Computed properties of Mg2ZrN2 (P-3m1)

The starting structure is a calculated one from the Alexandria database (agm002223140).

The geometry is from r2SCAN (our DFT code, 500 eV cutoff) under symmetry constraints. Values from the hybrid HSE06 (our DFT code) follow a separate relaxation.

Computing times, on virtual CPUs of a shared AMD EPYC server
Method | k-points | One run
r2SCAN (our DFT code) | 13×13×5 | 31 s on 1 CPU
r2SCAN (VASP) | 13×13×5 | not given
r2SCAN+SOC (our DFT code) | 13×13×5 | 49 s on 1 CPU
HSE06 (our DFT code) | 12×12×5 | 37 s on 4 CPUs
HISS (our DFT code) | 12×12×5 | 36 s on 4 CPUs
One run is the wall time to compute the 5-atom cell from scratch, at fixed geometry with those k-points, plus any analysis of its bands, orbitals and charges, which differs between methods.

HSE06 tends to make a metal's bands too wide and its moments too large, so a GGA is often nearer to measurement.

The crystal is trigonal (P-3m1). Its primitive cell in extended XYZ format, in Å:
5
Lattice="3.1965 0 0 -1.5983 2.7683 0 0 0 7.7305" pbc="T T T"
N 0 1.846 6.459
N 1.598 0.923 1.271
Mg 0 1.846 2.537
Mg 1.598 0.923 5.194
Zr 0 0 0

Property | r2SCAN | HSE06
Formation energy (eV/atom) | −1.198 | −1.090
Volume per atom (Å³) | 13.68 | 13.59

It has no band gap in r2SCAN. It has none in HSE06 or HISS either. Local-orbital LDA in the program SIESTA disagrees on the formation energy, giving −1.503 eV/atom.

At 0 K, r2SCAN finds no imaginary vibration at the zone centre.